Computed properties of TiTaNi3Al3 (R3m)

TiTaNi3Al3 was built from TiWNi3Al3 (Cm; itself made from NbAl3 by substitution) by replacing W by Ta.

VASP relaxed the cell in PBEsol, with PBE PAW potentials (Al, Ti_sv, Ni, Ta_pv), a 450 eV cutoff, Gaussian smearing of 0.1 eV. A copy was also relaxed with the machine-learned potential PET-OMat-S.

Computing times, on virtual CPUs of a shared server
Method | k-points | One run
PBEsol (VASP) | 10×10×10 | 2.4 min on 6 CPUs
r2SCAN+rVV10 (VASP) | 10×10×10 | 9.9 min on 16 CPUs
PET-OMat-S | n/a | 1.9 s on 1 CPU
One run is the wall time to compute the 8-atom cell from scratch, at fixed geometry with those k-points, plus any analysis of its bands, orbitals and charges, which differs between methods.

The density of states is a broadened average over interpolated bands, and can be 20% or more from the value at the Fermi level itself. The properties listed below are for a state with no moment on Ni.

Method | Formation energy (eV/atom) | Volume per atom (Å³) | Bulk modulus (GPa) | Density of states at E_F (states/eV per atom)
PBEsol | −0.428 | 13.45 | n/a | 0.32
PET-OMat-S | −0.408 | 13.75 | 145 | n/a

It has no band gap in PBEsol, and the states at the Fermi level are mainly Ni d and Ti d. The force field EAM disagrees on the volume per atom, giving 14.76 Å³.

At 0 K, PET-OMat-S finds a vibration that is very soft or unstable.

The crystal is trigonal (R3m). Its primitive cell in extended XYZ format, in Å:
8
Lattice="2.0856 0 3.612 4.1709 -0.0002 -0.0002 -4.1707 7.1425 -2.4081" pbc="T T T"
Al 2.086 4.667 1.204
Al -2.085 6.127 -1.204
Al 2.086 1.784 1.204
Ti 0 0.418 0
Ni 0 5.304 0
Ni 4.171 0.598 2.408
Ni 0 2.832 0
Ta 4.171 3.267 2.408